Relaxed structures: TiMnSi2

A uniaxial stress strained TiMnSi2 along [001]. Positive strain is tensile. The atoms and the rest of the lattice relaxed, so that the only stress is the imposed one.

TiMnSi2 (P21), -1% uniaxial strain along [001], spin-polarized, relaxed in PBEsol (VASP):
{"group": "P2_1", "cell": {"a": 4.613, "b": 4.771, "c": 4.662, "beta": 92.22}, "sites": [["Mn", "2a", 0.3578, 0.1362, 0.6235], ["Si", "2a", 0.1699, 0.6462, 0.5962], ["Si", "2a", 0.3366, 0.3525, 0.1209], ["Ti", "2a", 0.1578, 0.865, 0.1081]]}

TiMnSi2 (P21), -0.5% uniaxial strain along [001], spin-polarized, relaxed in PBEsol (VASP):
{"group": "P2_1", "cell": {"a": 4.637, "b": 4.766, "c": 4.653, "beta": 92.32}, "sites": [["Mn", "2a", 0.3578, 0.1356, 0.6225], ["Si", "2a", 0.17, 0.645, 0.5951], ["Si", "2a", 0.3379, 0.3532, 0.1189], ["Ti", "2a", 0.1568, 0.8662, 0.107]]}

TiMnSi2 (P21), +0.5% uniaxial strain along [001], spin-polarized, relaxed in PBEsol (VASP):
{"group": "P2_1", "cell": {"a": 4.634, "b": 4.757, "c": 4.683, "beta": 92.52}, "sites": [["Mn", "2a", 0.3796, 0.3657, 0.6425], ["Si", "2a", 0.1151, 0.6453, 0.3404], ["Si", "2a", 0.4073, 0.8578, 0.8295], ["Ti", "2a", 0.1046, 0.1312, 0.155]]}

TiMnSi2 (P21), +1% uniaxial strain along [001], spin-polarized, relaxed in PBEsol (VASP):
{"group": "P2_1", "cell": {"a": 4.625, "b": 4.752, "c": 4.707, "beta": 92.62}, "sites": [["Mn", "2a", 0.3807, 0.3664, 0.6427], ["Si", "2a", 0.1133, 0.6445, 0.3416], ["Si", "2a", 0.4086, 0.8593, 0.8293], ["Ti", "2a", 0.1032, 0.1298, 0.1541]]}

TiMnSi2 (P21), +1% uniaxial strain along [001], other dimensions held, spin-polarized, relaxed in PBEsol (VASP):
{"group": "P2_1", "cell": {"a": 4.644, "b": 4.761, "c": 4.707, "beta": 92.45}, "sites": [["Mn", "2a", 0.3798, 0.3662, 0.6421], ["Si", "2a", 0.1145, 0.6451, 0.341], ["Si", "2a", 0.4079, 0.8579, 0.8295], ["Ti", "2a", 0.1039, 0.1308, 0.154]]}
